Crystal record: Ir2Se3 (Pbcn)

The starting structure is that of Rh2S3 (Pbcn), with S replaced by Se and Rh replaced by Ir.

How was it computed?
The geometry is from r2SCAN (VASP, 450 eV cutoff) under symmetry constraints. Values from PBEsol (VASP) and the machine-learned potential PET-MAD-S 1.6 follow a separate relaxation.

Computing times, on virtual CPUs of a shared server
Method | k-points | One run
r2SCAN (VASP) | 2×3×3 | not given
r2SCAN (GPAW) | 2×3×3 | 2.5 min on 8 CPUs
PBEsol (VASP) | 2×3×3 | not given
rSCAN (VASP) | 2×3×3 | not given
HSEsol (VASP) | 1×2×2 | not given
PET-MAD-S 1.6 | n/a | under 1 s on 1 CPU
One run is the wall time to compute the 20-atom cell from scratch, at fixed geometry with those k-points, plus any analysis of its bands, orbitals and charges, which differs between methods.

Where are the atoms?
{"space_group": "Pbcn (No. 60)", "abc_angstrom": [8.958, 6.351, 6.492], "angles": [90, 90, 90], "sites": [["Se", "4c", 0, 0.0443, 0.75], ["Se", "8d", 0.15, 0.3902, 0.3923], ["Ir", "8d", 0.1079, 0.251, 0.0308]]}

Ir has 6 Se at 2.45 to 2.54 Å.

What does the calculation predict?
Formation energy (eV/atom): r2SCAN gives −0.336, PBEsol gives −0.266, PET-MAD-S 1.6 gives −0.324
Bulk modulus (GPa): PBEsol gives 167, PET-MAD-S 1.6 gives 158
Shear modulus (GPa): PBEsol gives 80, PET-MAD-S 1.6 gives 84

What is known of its stability?
At 0 K, PBEsol finds no imaginary vibration at the zone centre.